Relaxed structures: Nb3CoBi

In Nb3CoBi, a fraction x of the Bi atoms was replaced by Sb. Every composition used one cell of 10 atoms with 2 of these sites, and the atoms and the lattice relaxed.

Nb3CoBi (P21/m), relaxed in r2SCAN+rVV10:
{"group": "P2_1/m", "cell": {"a": 7.321, "b": 3.675, "c": 7.508, "beta": 114.45}, "sites": [["Bi", "2e", 0.34, 0.25, 0.2258], ["Co", "2e", 0.0895, 0.75, 0.5959], ["Nb", "2e", 0.0079, 0.75, 0.2049], ["Nb", "2e", 0.2977, 0.25, 0.5861], ["Nb", "2e", 0.331, 0.75, 0.9303]]}

Nb6Co2BiSb (Pm), relaxed in PBEsol:
{"group": "Pm", "cell": {"a": 7.18, "b": 3.632, "c": 7.426, "beta": 113.63}, "sites": [["Bi", "1a", 0.339, 0, 0.2218], ["Co", "1a", 0.9153, 0, 0.4039], ["Co", "1b", 0.0891, 0.5, 0.5946], ["Nb", "1a", 0.3132, 0, 0.59], ["Nb", "1a", 0.6692, 0, 0.0693], ["Nb", "1a", 0.9791, 0, 0.79], ["Nb", "1b", 0.0072, 0.5, 0.2011], ["Nb", "1b", 0.3278, 0.5, 0.9244], ["Nb", "1b", 0.6982, 0.5, 0.4217], ["Sb", "1b", 0.6619, 0.5, 0.7831]]}

Nb6Co2BiSb (Pm), relaxed in r2SCAN+rVV10:
{"group": "Pm", "cell": {"a": 7.21, "b": 3.667, "c": 7.453, "beta": 113.92}, "sites": [["Bi", "1a", 0.3392, 0, 0.223], ["Co", "1a", 0.9131, 0, 0.4041], ["Co", "1b", 0.0912, 0.5, 0.5948], ["Nb", "1a", 0.3097, 0, 0.59], ["Nb", "1a", 0.669, 0, 0.0676], ["Nb", "1a", 0.9808, 0, 0.792], ["Nb", "1b", 0.0063, 0.5, 0.2001], ["Nb", "1b", 0.3282, 0.5, 0.9264], ["Nb", "1b", 0.7008, 0.5, 0.4206], ["Sb", "1b", 0.6617, 0.5, 0.7814]]}

Nb6Co2BiSb (Pm), relaxed in HSE06:
{"group": "Pm", "cell": {"a": 7.187, "b": 3.654, "c": 7.448, "beta": 114.01}, "sites": [["Bi", "1a", 0.3394, 0, 0.2219], ["Co", "1a", 0.9117, 0, 0.4035], ["Co", "1b", 0.0923, 0.5, 0.5959], ["Nb", "1a", 0.3076, 0, 0.5875], ["Nb", "1a", 0.6698, 0, 0.0685], ["Nb", "1a", 0.9809, 0, 0.793], ["Nb", "1b", 0.0066, 0.5, 0.2004], ["Nb", "1b", 0.3278, 0.5, 0.9252], ["Nb", "1b", 0.7024, 0.5, 0.4222], ["Sb", "1b", 0.6614, 0.5, 0.782]]}

Nb3CoSb (P21/m), relaxed in PBEsol:
{"group": "P2_1/m", "cell": {"a": 7.082, "b": 3.618, "c": 7.376, "beta": 113.24}, "sites": [["Co", "2e", 0.0862, 0.75, 0.5947], ["Nb", "2e", 0.0188, 0.75, 0.2054], ["Nb", "2e", 0.315, 0.25, 0.5827], ["Nb", "2e", 0.3282, 0.75, 0.9268], ["Sb", "2e", 0.3374, 0.25, 0.2147]]}

Nb3CoSb (P21/m), relaxed in r2SCAN+rVV10:
{"group": "P2_1/m", "cell": {"a": 7.117, "b": 3.653, "c": 7.405, "beta": 113.54}, "sites": [["Co", "2e", 0.0886, 0.75, 0.5948], ["Nb", "2e", 0.0172, 0.75, 0.2039], ["Nb", "2e", 0.3114, 0.25, 0.5833], ["Nb", "2e", 0.3285, 0.75, 0.9286], ["Sb", "2e", 0.3374, 0.25, 0.2161]]}

Nb3CoSb (P21/m), relaxed in HSE06:
{"group": "P2_1/m", "cell": {"a": 7.1, "b": 3.638, "c": 7.4, "beta": 113.67}, "sites": [["Co", "2e", 0.0901, 0.75, 0.5958], ["Nb", "2e", 0.0169, 0.75, 0.203], ["Nb", "2e", 0.3088, 0.25, 0.581], ["Nb", "2e", 0.3279, 0.75, 0.9277], ["Sb", "2e", 0.338, 0.25, 0.2157]]}
